Relaxed structures: Ag3Cu3Sn2

In Ag3Cu3Sn2, every Cu atom was replaced by Co, Ni or Au. Each began in the structure of Ag3Cu3Sn2, and the atoms and the lattice relaxed within its symmetry.

Ag3Au3Sn2 (Pm), relaxed in PBEsol (VASP):
{"group": "Pm", "cell": {"a": 5.215, "b": 4.812, "c": 5.833, "beta": 90.01}, "sites": [["Ag", "1a", 0.155, 0, 0.7487], ["Ag", "1b", 0.8429, 0.5, 0.2481], ["Ag", "1b", 0.8437, 0.5, 0.7517], ["Au", "1a", 0.1561, 0, 0.2518], ["Au", "1a", 0.6737, 0, 0.5062], ["Au", "1b", 0.3318, 0.5, 0.9935], ["Sn", "1a", 0.6522, 0, 0.004], ["Sn", "1b", 0.3446, 0.5, 0.496]]}

Ag3Au3Sn2 (Pm), held on the lattice of Ag3Cu3Sn2, relaxed in PBEsol (VASP):
{"group": "Pm", "cell": {"a": 5.075, "b": 4.521, "c": 5.609, "beta": 91.06}, "sites": [["Ag", "1a", 0.1564, 0, 0.2497], ["Ag", "1b", 0.8395, 0.5, 0.7527], ["Ag", "1b", 0.843, 0.5, 0.2499], ["Au", "1a", 0.158, 0, 0.7477], ["Au", "1a", 0.6683, 0, 0.4947], ["Au", "1b", 0.335, 0.5, 0.0056], ["Sn", "1a", 0.6593, 0, 0.9973], ["Sn", "1b", 0.3406, 0.5, 0.5023]]}
